Orthorhombic MgCdS2O8 from first principles

This crystal was built from CaCdS2O8 (Amm2; itself made from CaSO4 by substitution) by replacing Ca by Mg.

PBEsol: plane-wave DFT (VASP), gave the structure
PBE0@PBE: hybrid DFT (GPAW), at the PBEsol geometry
SevenNet-l3i5: machine-learned potential, relaxed for itself

Computing times, on virtual CPUs of a shared server
Method | k-points | One run
PBEsol (VASP) | 4×6×6 | not given
PBE0@PBE (GPAW) | 2×3×3 | 3 min on 2 CPUs
SevenNet-l3i5 | n/a | 1.1 s on 1 CPU
One run is the wall time to compute the 12-atom cell from scratch, at fixed geometry with those k-points, plus any analysis of its bands, orbitals and charges, which differs between methods.

The PBE0@PBE k-mesh misses a band edge, which was reached by a step of 0.14 eV along the PBEsol bands. The formation energy's elemental references include the S8 molecule.

The crystal is orthorhombic, Amm2 (No. 38), with a = 6.546 Å, b = 6.545 Å, c = 6.622 Å. Its sites are O 4d (0, 0.181, 0.033), 4e (1/2, 0.316, 0.452), 4c (0.326, 0, 0.679), 4c (0.185, 0, 0.299); S 2a (0, 0, 0.170), 2b (1/2, 0, 0.826); Mg 2b (1/2, 0, 0.398); Cd 2a (0, 0, 0.678). Mg has 6 O at 2.10 to 2.19 Å; Cd has 8 O at 2.13 to 2.79 Å; S has 4 O at 1.47 to 1.49 Å.

Property | Method and value
Band gap (eV) | PBEsol gives 3.68, PBE0@PBE gives 6.52
Formation energy (eV/atom) | PBEsol gives −1.730, SevenNet-l3i5 gives −1.613
Volume per atom (Å³) | PBEsol gives 11.82, SevenNet-l3i5 gives 12.53
Bulk modulus (GPa) | SevenNet-l3i5 gives 58
Harmonic-mean electron mass (m_e) | PBEsol gives 0.477

In PBEsol the gap is indirect; the valence edge is mainly O p; the conduction edge is mainly Cd s and O s.

At 0 K, SevenNet-l3i5 finds it unstable, with imaginary vibration in a supercell of 48 atoms (down to 51i cm⁻¹).